Relaxed structures: AuSn2

Films of AuSn2 with (111) faces were cut to different thicknesses. Each has the bulk's composition, and bare surfaces. The in-plane lattice was held at the bulk's, and all atoms relaxed.

AuSn2 (Fm-3m), relaxed in LDA (VASP):
{"group": "Fm-3m", "cell": {"a": 6.627}, "sites": [["Au", "4a", 0, 0, 0], ["Sn", "8c", 0.25, 0.25, 0.25]]}

The (111) surface of AuSn2 (Fm-3m), 3.8 Å film, relaxed in LDA (VASP):
3
Lattice="4.6858 0 0 -2.3429 4.058 0 0 0 14.913" pbc="T T F"
Sn 0 0 6.582
Au 2.343 1.353 7.457
Sn 0 2.705 8.331

The (111) surface of AuSn2 (Fm-3m), 7.7 Å film, relaxed in LDA (VASP):
6
Lattice="4.6858 0 0 -2.3429 4.058 0 0 0 18.7391" pbc="T T F"
Sn 0 0 6.524
Au 2.343 1.353 7.64
Sn 0 2.705 8.252
Sn 2.343 1.353 10.487
Au 0 2.705 11.099
Sn 0 0 12.215

The (111) surface of AuSn2 (Fm-3m), 11.5 Å film, relaxed in LDA (VASP):
9
Lattice="4.6858 0 0 -2.3429 4.058 0 0 0 22.5651" pbc="T T F"
Sn 0 0 6.58
Au 2.343 1.353 7.586
Sn 0 2.705 8.37
Sn 2.343 1.353 10.435
Au 0 2.705 11.283
Sn 0 0 12.13
Sn 0 2.705 14.195
Au 0 0 14.979
Sn 2.343 1.353 15.985

The (111) surface of AuSn2 (Fm-3m), 15.3 Å film, relaxed in LDA (VASP):
12
Lattice="4.6858 0 0 -2.3429 4.058 0 0 0 26.3912" pbc="T T F"
Sn 0 0 6.584
Au 2.343 1.353 7.607
Sn 0 2.705 8.408
Sn 2.343 1.353 10.448
Au 0 2.705 11.285
Sn 0 0 12.231
Sn 0 2.705 14.16
Au 0 0 15.106
Sn 2.343 1.353 15.943
Sn 0 0 17.983
Au 2.343 1.353 18.784
Sn 0 2.705 19.807
